Relaxed structures: CsBiN

Biaxial strain was applied to CsBiN in the (010) plane. Positive strain is tensile. Indices refer to the conventional cell of the ordered crystal (C2/m). The atoms and the rest of the lattice relaxed, so that the only stress is the imposed one.

CsBiN (C2/m), relaxed in HSE06 (doubtful: it relaxed to a cell whose proportions differ from the given one's by over 8%):
{"group": "C2/m", "cell": {"a": 9.55, "b": 5.522, "c": 10.0, "beta": 107.25}, "sites": [["Bi", "4i", 0.1725, 0.5, 0.0195], ["Cs", "4i", 0.081, 0, 0.2564], ["N", "4i", 0.0598, 0.5, 0.525]]}

CsBiN (C2/m), -1% biaxial strain in the (010) plane, relaxed in r2SCAN:
{"group": "C2/m", "cell": {"a": 9.373, "b": 5.531, "c": 9.062, "beta": 106.92}, "sites": [["Bi", "4i", 0.1703, 0.5, 0.0137], ["Cs", "4i", 0.0826, 0, 0.2921], ["N", "4i", 0.062, 0.5, 0.5279]]}

CsBiN (C2/m), -1% biaxial strain in the (010) plane, relaxed in PBEsol:
{"group": "C2/m", "cell": {"a": 9.247, "b": 5.439, "c": 8.934, "beta": 107.28}, "sites": [["Bi", "4i", 0.1697, 0.5, 0.0112], ["Cs", "4i", 0.0845, 0, 0.2935], ["N", "4i", 0.0633, 0.5, 0.5302]]}

CsBiN (C2/m), -1% biaxial strain in the (010) plane, relaxed in r2SCAN+SOC:
{"group": "C2/m", "cell": {"a": 9.465, "b": 5.595, "c": 8.847, "beta": 107.66}, "sites": [["Bi", "4i", 0.1706, 0.5, 0.015], ["Cs", "4i", 0.0843, 0, 0.2946], ["N", "4i", 0.0618, 0.5, 0.5289]]}

CsBiN (C2/m), -1% biaxial strain in the (010) plane, relaxed in HSE06 (doubtful: it relaxed to a cell whose proportions differ from the given one's by over 8%):
{"group": "C2/m", "cell": {"a": 9.459, "b": 5.555, "c": 9.903, "beta": 107.34}, "sites": [["Bi", "4i", 0.1727, 0.5, 0.0192], ["Cs", "4i", 0.0816, 0, 0.2593], ["N", "4i", 0.0604, 0.5, 0.5257]]}

CsBiN (C2/m), +1% biaxial strain in the (010) plane, relaxed in r2SCAN:
{"group": "C2/m", "cell": {"a": 9.562, "b": 5.447, "c": 9.245, "beta": 106.92}, "sites": [["Bi", "4i", 0.1695, 0.5, 0.0134], ["Cs", "4i", 0.0833, 0, 0.288], ["N", "4i", 0.0608, 0.5, 0.5273]]}

CsBiN (C2/m), +1% biaxial strain in the (010) plane, relaxed in PBEsol:
{"group": "C2/m", "cell": {"a": 9.434, "b": 5.356, "c": 9.115, "beta": 107.28}, "sites": [["Bi", "4i", 0.1686, 0.5, 0.0114], ["Cs", "4i", 0.0859, 0, 0.2897], ["N", "4i", 0.0621, 0.5, 0.5295]]}

CsBiN (C2/m), +1% biaxial strain in the (010) plane, relaxed in r2SCAN+SOC:
{"group": "C2/m", "cell": {"a": 9.656, "b": 5.507, "c": 9.025, "beta": 107.66}, "sites": [["Bi", "4i", 0.1698, 0.5, 0.0143], ["Cs", "4i", 0.085, 0, 0.2908], ["N", "4i", 0.0606, 0.5, 0.5282]]}

CsBiN (C2/m), +1% biaxial strain in the (010) plane, relaxed in HSE06 (doubtful: it relaxed to a cell whose proportions differ from the given one's by over 8%):
{"group": "C2/m", "cell": {"a": 9.65, "b": 5.484, "c": 10.103, "beta": 107.34}, "sites": [["Bi", "4i", 0.1723, 0.5, 0.0197], ["Cs", "4i", 0.0805, 0, 0.2538], ["N", "4i", 0.0592, 0.5, 0.5246]]}

CsBiN (C2/m), +2% biaxial strain in the (010) plane, relaxed in r2SCAN:
{"group": "C2/m", "cell": {"a": 9.657, "b": 5.407, "c": 9.337, "beta": 106.92}, "sites": [["Bi", "4i", 0.1692, 0.5, 0.0134], ["Cs", "4i", 0.0835, 0, 0.286], ["N", "4i", 0.0602, 0.5, 0.5271]]}

CsBiN (C2/m), +2% biaxial strain in the (010) plane, relaxed in PBEsol:
{"group": "C2/m", "cell": {"a": 9.527, "b": 5.317, "c": 9.205, "beta": 107.28}, "sites": [["Bi", "4i", 0.1681, 0.5, 0.0109], ["Cs", "4i", 0.0865, 0, 0.2878], ["N", "4i", 0.0615, 0.5, 0.529]]}

CsBiN (C2/m), +2% biaxial strain in the (010) plane, relaxed in r2SCAN+SOC:
{"group": "C2/m", "cell": {"a": 9.751, "b": 5.464, "c": 9.115, "beta": 107.66}, "sites": [["Bi", "4i", 0.1694, 0.5, 0.0138], ["Cs", "4i", 0.0852, 0, 0.2889], ["N", "4i", 0.06, 0.5, 0.5279]]}

CsBiN (C2/m), +2% biaxial strain in the (010) plane, relaxed in HSE06 (doubtful: it relaxed to a cell whose proportions differ from the given one's by over 8%):
{"group": "C2/m", "cell": {"a": 9.746, "b": 5.45, "c": 10.203, "beta": 107.34}, "sites": [["Bi", "4i", 0.1722, 0.5, 0.0199], ["Cs", "4i", 0.08, 0, 0.2511], ["N", "4i", 0.0585, 0.5, 0.5251]]}

CsBiN (C2/m), +2% biaxial strain in the (010) plane, other dimensions held, relaxed in r2SCAN:
{"group": "C2/m", "cell": {"a": 9.657, "b": 5.488, "c": 9.337, "beta": 106.92}, "sites": [["Bi", "4i", 0.17, 0.5, 0.0148], ["Cs", "4i", 0.0833, 0, 0.284], ["N", "4i", 0.0601, 0.5, 0.5269]]}

CsBiN (C2/m), +2% biaxial strain in the (010) plane, other dimensions held, relaxed in PBEsol:
{"group": "C2/m", "cell": {"a": 9.527, "b": 5.399, "c": 9.205, "beta": 107.28}, "sites": [["Bi", "4i", 0.1692, 0.5, 0.0129], ["Cs", "4i", 0.086, 0, 0.2856], ["N", "4i", 0.0614, 0.5, 0.5289]]}

CsBiN (C2/m), +2% biaxial strain in the (010) plane, other dimensions held, relaxed in r2SCAN+SOC:
{"group": "C2/m", "cell": {"a": 9.751, "b": 5.55, "c": 9.115, "beta": 107.66}, "sites": [["Bi", "4i", 0.1702, 0.5, 0.0151], ["Cs", "4i", 0.0851, 0, 0.2868], ["N", "4i", 0.0599, 0.5, 0.5276]]}

CsBiN (C2/m), +2% biaxial strain in the (010) plane, other dimensions held, relaxed in HSE06 (doubtful: it relaxed to a cell whose proportions differ from the given one's by over 8%):
{"group": "C2/m", "cell": {"a": 9.746, "b": 5.521, "c": 10.203, "beta": 107.34}, "sites": [["Bi", "4i", 0.1729, 0.5, 0.0209], ["Cs", "4i", 0.0797, 0, 0.2486], ["N", "4i", 0.0586, 0.5, 0.5238]]}
